PdSiS3 (C2/m)

PdSiS3 was built from PdGeS3 (C2/m) by replacing Ge by Si.

r2SCAN+rVV10: meta-GGA DFT (our DFT code), gave the structure
HSE06: hybrid DFT (our DFT code), at the r2SCAN+rVV10 geometry
rVV10: plane-wave DFT (our DFT code), relaxed for itself

Computing times, on virtual CPUs of a shared AMD EPYC server
Method | k-points | One run
r2SCAN+rVV10 (our DFT code) | 8×8×3 | 77 s on 1 CPU
rVV10 (our DFT code) | 8×8×3 | 42 s on 1 CPU
GLLB-SC (GPAW) | 8×8×3 | not given
TASK (VASP) | 8×8×3 | not given
B3PW91 (VASP) | 4×4×2 | not given
HSE06 (our DFT code) | 4×4×2 | 65 s on 1 CPU
One run is the wall time to compute the 10-atom cell from scratch, at fixed geometry with those k-points, plus any analysis of its bands, orbitals and charges, which differs between methods.

The formation energy's elemental references include the S8 molecule.

The crystal is monoclinic (C2/m). Its primitive cell in extended XYZ format, in Å:
10
Lattice="0 -3.4027 0 -7.0067 1.7014 0.0025 2.6223 0 -8.6948" pbc="T T T"
S -5.12 -1.701 -0.391
S 0.735 0 -8.301
S -0.745 -1.701 -5.655
S -3.639 0 -3.038
S -0.272 -1.701 -2.522
S -4.112 0 -6.171
Si 0.922 -1.701 -6.99
Si -5.307 0 -1.702
Pd -4.08 -1.701 -4.576
Pd -0.304 0 -4.117

Si has 4 S at 2.13 to 2.16 Å; Pd has 4 S at 2.33 to 2.34 Å.

At 0 K, r2SCAN+rVV10 finds no imaginary vibration at the zone centre.

Property | r2SCAN+rVV10 | HSE06 | rVV10
Band gap (eV) | 1.33 | 2.34 | 1.04
Formation energy (eV/atom) | −0.695 | n/a | −0.625
Volume per atom (Å³) | 20.73 | n/a | 21.21
Bulk modulus (GPa) | n/a | n/a | 30
Harmonic-mean electron mass (m_e) | 0.547 | n/a | 0.492
Harmonic-mean hole mass (m_e) | 1.38 | n/a | 1.30

In r2SCAN+rVV10 the gap is indirect; the valence edge is mainly Pd d and S p; the conduction edge is mainly S p and Pd d. TASK in the program VASP disagrees on the harmonic-mean electron mass, giving 0.702 m_e.